Relaxed structures: BaSrAu3Al4As

In BaSrAu3Al4As, every Al atom was replaced by Ge or Pb. Each began in the structure of BaSrAu3Al4As, and the atoms and the lattice relaxed within its symmetry.

BaSrAu3Al4As (Pmm2), relaxed in r2SCAN (our DFT code):
{"group": "Pmm2", "cell": {"a": 4.585, "b": 4.599, "c": 10.45}, "sites": [["Al", "1a", 0, 0, 0.5037], ["Al", "1b", 0, 0.5, 0.8708], ["Al", "1c", 0.5, 0, 0.124], ["Al", "1d", 0.5, 0.5, 0.5056], ["As", "1d", 0.5, 0.5, 0.9957], ["Au", "1a", 0, 0, 0.9941], ["Au", "1b", 0, 0.5, 0.6279], ["Au", "1c", 0.5, 0, 0.3778], ["Ba", "1b", 0, 0.5, 0.2463], ["Sr", "1c", 0.5, 0, 0.754]]}

BaSrAu3Al4As (Pmm2), relaxed in PBEsol (our DFT code):
{"group": "Pmm2", "cell": {"a": 4.555, "b": 4.564, "c": 10.345}, "sites": [["Al", "1a", 0, 0, 0.5024], ["Al", "1b", 0, 0.5, 0.8708], ["Al", "1c", 0.5, 0, 0.1261], ["Al", "1d", 0.5, 0.5, 0.5045], ["As", "1d", 0.5, 0.5, 0.9965], ["Au", "1a", 0, 0, 0.9949], ["Au", "1b", 0, 0.5, 0.6274], ["Au", "1c", 0.5, 0, 0.3773], ["Ba", "1b", 0, 0.5, 0.2461], ["Sr", "1c", 0.5, 0, 0.754]]}

BaSrAu3Al4As (Pmm2), relaxed in LDA (GPAW):
{"group": "Pmm2", "cell": {"a": 4.521, "b": 4.538, "c": 10.248}, "sites": [["Al", "1a", 0, 0, 0.5031], ["Al", "1b", 0, 0.5, 0.8704], ["Al", "1c", 0.5, 0, 0.126], ["Al", "1d", 0.5, 0.5, 0.5047], ["As", "1d", 0.5, 0.5, 0.9963], ["Au", "1a", 0, 0, 0.9943], ["Au", "1b", 0, 0.5, 0.6271], ["Au", "1c", 0.5, 0, 0.3776], ["Ba", "1b", 0, 0.5, 0.2464], ["Sr", "1c", 0.5, 0, 0.754]]}

BaSrAu3Al4As (Pmm2), relaxed in MS-PBEl (VASP):
{"group": "Pmm2", "cell": {"a": 4.595, "b": 4.604, "c": 10.429}, "sites": [["Al", "1a", 0, 0, 0.5023], ["Al", "1b", 0, 0.5, 0.8717], ["Al", "1c", 0.5, 0, 0.1247], ["Al", "1d", 0.5, 0.5, 0.5044], ["As", "1d", 0.5, 0.5, 0.9964], ["Au", "1a", 0, 0, 0.9951], ["Au", "1b", 0, 0.5, 0.627], ["Au", "1c", 0.5, 0, 0.3784], ["Ba", "1b", 0, 0.5, 0.2462], ["Sr", "1c", 0.5, 0, 0.7539]]}

BaSrAu3Al4As (Pmm2), relaxed in r2SCAN+SOC (our DFT code):
{"group": "Pmm2", "cell": {"a": 4.573, "b": 4.589, "c": 10.426}, "sites": [["Al", "1a", 0, 0, 0.5039], ["Al", "1b", 0, 0.5, 0.8704], ["Al", "1c", 0.5, 0, 0.1244], ["Al", "1d", 0.5, 0.5, 0.5056], ["As", "1d", 0.5, 0.5, 0.9959], ["Au", "1a", 0, 0, 0.9941], ["Au", "1b", 0, 0.5, 0.6276], ["Au", "1c", 0.5, 0, 0.3779], ["Ba", "1b", 0, 0.5, 0.2465], ["Sr", "1c", 0.5, 0, 0.7539]]}

BaSrAu3Al4As (Pmm2), relaxed in HSE06 (our DFT code):
{"group": "Pmm2", "cell": {"a": 4.581, "b": 4.592, "c": 10.504}, "sites": [["Al", "1a", 0, 0, 0.5024], ["Al", "1b", 0, 0.5, 0.8707], ["Al", "1c", 0.5, 0, 0.1254], ["Al", "1d", 0.5, 0.5, 0.5047], ["As", "1d", 0.5, 0.5, 0.9963], ["Au", "1a", 0, 0, 0.9947], ["Au", "1b", 0, 0.5, 0.628], ["Au", "1c", 0.5, 0, 0.3775], ["Ba", "1b", 0, 0.5, 0.2465], ["Sr", "1c", 0.5, 0, 0.7538]]}

BaSrAu3Ge4As (Pmm2), relaxed in PBEsol (our DFT code):
{"group": "Pmm2", "cell": {"a": 4.609, "b": 4.63, "c": 10.217}, "sites": [["As", "1d", 0.5, 0.5, 0.9978], ["Au", "1a", 0, 0, 0.9947], ["Au", "1b", 0, 0.5, 0.6253], ["Au", "1c", 0.5, 0, 0.3777], ["Ba", "1b", 0, 0.5, 0.2499], ["Ge", "1a", 0, 0, 0.5039], ["Ge", "1b", 0, 0.5, 0.8717], ["Ge", "1c", 0.5, 0, 0.1261], ["Ge", "1d", 0.5, 0.5, 0.5035], ["Sr", "1c", 0.5, 0, 0.7494]]}

BaSrAu3Ge4As (Pmm2), relaxed in r2SCAN+SOC (our DFT code):
{"group": "Pmm2", "cell": {"a": 4.663, "b": 4.677, "c": 10.217}, "sites": [["As", "1d", 0.5, 0.5, 0.9972], ["Au", "1a", 0, 0, 0.9935], ["Au", "1b", 0, 0.5, 0.6243], ["Au", "1c", 0.5, 0, 0.3796], ["Ba", "1b", 0, 0.5, 0.25], ["Ge", "1a", 0, 0, 0.5043], ["Ge", "1b", 0, 0.5, 0.8727], ["Ge", "1c", 0.5, 0, 0.1243], ["Ge", "1d", 0.5, 0.5, 0.5045], ["Sr", "1c", 0.5, 0, 0.7497]]}

BaSrAu3Ge4As (Pmm2), relaxed in HSE06 (our DFT code):
{"group": "Pmm2", "cell": {"a": 4.634, "b": 4.652, "c": 10.383}, "sites": [["As", "1d", 0.5, 0.5, 0.9977], ["Au", "1a", 0, 0, 0.9946], ["Au", "1b", 0, 0.5, 0.6267], ["Au", "1c", 0.5, 0, 0.3761], ["Ba", "1b", 0, 0.5, 0.2506], ["Ge", "1a", 0, 0, 0.504], ["Ge", "1b", 0, 0.5, 0.8719], ["Ge", "1c", 0.5, 0, 0.125], ["Ge", "1d", 0.5, 0.5, 0.5041], ["Sr", "1c", 0.5, 0, 0.7495]]}

BaSrAu3Pb4As (Pmm2), unstable to distortion according to a learned potential, relaxed in PBEsol (our DFT code):
{"group": "Pmm2", "cell": {"a": 5.012, "b": 5.057, "c": 10.969}, "sites": [["As", "1d", 0.5, 0.5, 0.999], ["Au", "1a", 0, 0, 0.994], ["Au", "1b", 0, 0.5, 0.6267], ["Au", "1c", 0.5, 0, 0.3724], ["Ba", "1b", 0, 0.5, 0.2349], ["Pb", "1a", 0, 0, 0.5039], ["Pb", "1b", 0, 0.5, 0.8752], ["Pb", "1c", 0.5, 0, 0.1214], ["Pb", "1d", 0.5, 0.5, 0.5013], ["Sr", "1c", 0.5, 0, 0.7713]]}

BaSrAu3Pb4As (Pmm2), unstable to distortion according to a learned potential, relaxed in LDA (GPAW):
{"group": "Pmm2", "cell": {"a": 4.965, "b": 5.019, "c": 10.786}, "sites": [["As", "1d", 0.5, 0.5, 0.9991], ["Au", "1a", 0, 0, 0.9934], ["Au", "1b", 0, 0.5, 0.6258], ["Au", "1c", 0.5, 0, 0.3736], ["Ba", "1b", 0, 0.5, 0.2367], ["Pb", "1a", 0, 0, 0.5041], ["Pb", "1b", 0, 0.5, 0.8755], ["Pb", "1c", 0.5, 0, 0.1211], ["Pb", "1d", 0.5, 0.5, 0.5014], ["Sr", "1c", 0.5, 0, 0.7695]]}

BaSrAu3Pb4As (Pmm2), unstable to distortion according to a learned potential, relaxed in MS-PBEl (VASP):
{"group": "Pmm2", "cell": {"a": 5.052, "b": 5.087, "c": 11.068}, "sites": [["As", "1d", 0.5, 0.5, 0.9985], ["Au", "1a", 0, 0, 0.9944], ["Au", "1b", 0, 0.5, 0.6271], ["Au", "1c", 0.5, 0, 0.3724], ["Ba", "1b", 0, 0.5, 0.2367], ["Pb", "1a", 0, 0, 0.5038], ["Pb", "1b", 0, 0.5, 0.8754], ["Pb", "1c", 0.5, 0, 0.1209], ["Pb", "1d", 0.5, 0.5, 0.5022], ["Sr", "1c", 0.5, 0, 0.7686]]}

BaSrAu3Pb4As (Pmm2), unstable to distortion according to a learned potential, relaxed in r2SCAN+SOC (our DFT code):
{"group": "Pmm2", "cell": {"a": 5.09, "b": 5.131, "c": 10.859}, "sites": [["As", "1d", 0.5, 0.5, 0.9984], ["Au", "1a", 0, 0, 0.9928], ["Au", "1b", 0, 0.5, 0.6234], ["Au", "1c", 0.5, 0, 0.3758], ["Ba", "1b", 0, 0.5, 0.2368], ["Pb", "1a", 0, 0, 0.5037], ["Pb", "1b", 0, 0.5, 0.8752], ["Pb", "1c", 0.5, 0, 0.1207], ["Pb", "1d", 0.5, 0.5, 0.503], ["Sr", "1c", 0.5, 0, 0.7703]]}

BaSrAu3Pb4As (Pmm2), unstable to distortion according to a learned potential, relaxed in HSE06 (our DFT code):
{"group": "Pmm2", "cell": {"a": 5.046, "b": 5.081, "c": 11.178}, "sites": [["As", "1d", 0.5, 0.5, 0.9985], ["Au", "1a", 0, 0, 0.9941], ["Au", "1b", 0, 0.5, 0.629], ["Au", "1c", 0.5, 0, 0.3701], ["Ba", "1b", 0, 0.5, 0.2347], ["Pb", "1a", 0, 0, 0.5041], ["Pb", "1b", 0, 0.5, 0.8754], ["Pb", "1c", 0.5, 0, 0.1207], ["Pb", "1d", 0.5, 0.5, 0.5023], ["Sr", "1c", 0.5, 0, 0.7711]]}

BaSrAu3Pb4As (Pmm2), held on the lattice of BaSrAu3Al4As, relaxed in r2SCAN (our DFT code):
{"group": "Pmm2", "cell": {"a": 4.586, "b": 4.599, "c": 10.449}, "sites": [["As", "1d", 0.5, 0.5, 0.9985], ["Au", "1a", 0, 0, 0.9957], ["Au", "1b", 0, 0.5, 0.6333], ["Au", "1c", 0.5, 0, 0.3673], ["Ba", "1b", 0, 0.5, 0.2428], ["Pb", "1a", 0, 0, 0.503], ["Pb", "1b", 0, 0.5, 0.8727], ["Pb", "1c", 0.5, 0, 0.1251], ["Pb", "1d", 0.5, 0.5, 0.5024], ["Sr", "1c", 0.5, 0, 0.7592]]}

BaSrAu3Pb4As (Pmm2), held on the lattice of BaSrAu3Al4As, relaxed in PBEsol (our DFT code):
{"group": "Pmm2", "cell": {"a": 4.555, "b": 4.564, "c": 10.345}, "sites": [["As", "1d", 0.5, 0.5, 0.9988], ["Au", "1a", 0, 0, 0.9962], ["Au", "1b", 0, 0.5, 0.6329], ["Au", "1c", 0.5, 0, 0.3678], ["Ba", "1b", 0, 0.5, 0.2427], ["Pb", "1a", 0, 0, 0.5026], ["Pb", "1b", 0, 0.5, 0.8727], ["Pb", "1c", 0.5, 0, 0.1257], ["Pb", "1d", 0.5, 0.5, 0.502], ["Sr", "1c", 0.5, 0, 0.7588]]}

BaSrAu3Pb4As (Pmm2), held on the lattice of BaSrAu3Al4As, relaxed in r2SCAN+SOC (our DFT code):
{"group": "Pmm2", "cell": {"a": 4.574, "b": 4.59, "c": 10.424}, "sites": [["As", "1d", 0.5, 0.5, 0.9986], ["Au", "1a", 0, 0, 0.9956], ["Au", "1b", 0, 0.5, 0.6331], ["Au", "1c", 0.5, 0, 0.3678], ["Ba", "1b", 0, 0.5, 0.2437], ["Pb", "1a", 0, 0, 0.5031], ["Pb", "1b", 0, 0.5, 0.8723], ["Pb", "1c", 0.5, 0, 0.1258], ["Pb", "1d", 0.5, 0.5, 0.5022], ["Sr", "1c", 0.5, 0, 0.7579]]}

BaSrAu3Pb4As (Pmm2), held on the lattice of BaSrAu3Al4As, relaxed in HSE06 (our DFT code):
{"group": "Pmm2", "cell": {"a": 4.58, "b": 4.592, "c": 10.505}, "sites": [["As", "1d", 0.5, 0.5, 0.9989], ["Au", "1a", 0, 0, 0.9961], ["Au", "1b", 0, 0.5, 0.634], ["Au", "1c", 0.5, 0, 0.3665], ["Ba", "1b", 0, 0.5, 0.2429], ["Pb", "1a", 0, 0, 0.5027], ["Pb", "1b", 0, 0.5, 0.8723], ["Pb", "1c", 0.5, 0, 0.1257], ["Pb", "1d", 0.5, 0.5, 0.5021], ["Sr", "1c", 0.5, 0, 0.7588]]}
